Relaxed structures: Ba2ZrO4

Films of Ba2ZrO4 with (001) faces were cut to different thicknesses. Each has the bulk's composition, and bare surfaces. The in-plane lattice was held at the bulk's, and all atoms relaxed.

Ba2ZrO4 (I4/mmm), relaxed in PBEsol (Quantum ESPRESSO):
{"group": "I4/mmm", "cell": {"a": 4.175, "c": 13.389}, "sites": [["Ba", "4e", 0, 0, 0.353], ["O", "4c", 0, 0.5, 0], ["O", "4e", 0, 0, 0.1576], ["Zr", "2a", 0, 0, 0]]}

The (001) surface of Ba2ZrO4 (I4/mmm), 6.7 Å film, relaxed in PBEsol (Quantum ESPRESSO):
7
Lattice="4.1751 0 0 0 4.1751 0 0 0 17.2244" pbc="T T F"
O 2.088 2.088 6.53
Ba 0 0 6.645
O 2.088 0 8.612
O 0 2.088 8.612
Zr 2.088 2.088 8.612
Ba 0 0 10.58
O 2.088 2.088 10.694

The (001) surface of Ba2ZrO4 (I4/mmm), 13.4 Å film, relaxed in PBEsol (Quantum ESPRESSO):
14
Lattice="4.1751 0 0 0 4.1751 0 0 0 23.9436" pbc="T T F"
O 2.088 2.088 6.54
Ba 0 0 6.668
O 2.088 0 8.601
O 0 2.088 8.601
Zr 2.088 2.088 8.598
Ba 0 0 10.603
O 2.088 2.088 10.737
O 0 0 13.207
Ba 2.088 2.088 13.341
Zr 0 0 15.346
O 2.088 0 15.343
O 0 2.088 15.343
Ba 2.088 2.088 17.276
O 0 0 17.403

The (001) surface of Ba2ZrO4 (I4/mmm), 20.2 Å film, relaxed in PBEsol (Quantum ESPRESSO):
21
Lattice="4.1751 0 0 0 4.1751 0 0 0 30.6628" pbc="T T F"
O 2.088 2.088 6.553
Ba 0 0 6.679
O 2.088 0 8.613
O 0 2.088 8.613
Zr 2.088 2.088 8.611
Ba 0 0 10.613
O 2.088 2.088 10.748
O 0 0 13.221
Ba 2.088 2.088 13.362
Zr 0 0 15.331
O 2.088 0 15.331
O 0 2.088 15.331
Ba 2.088 2.088 17.301
O 0 0 17.442
O 2.088 2.088 19.915
Ba 0 0 20.05
O 2.088 0 22.049
O 0 2.088 22.049
Zr 2.088 2.088 22.052
Ba 0 0 23.984
O 2.088 2.088 24.11
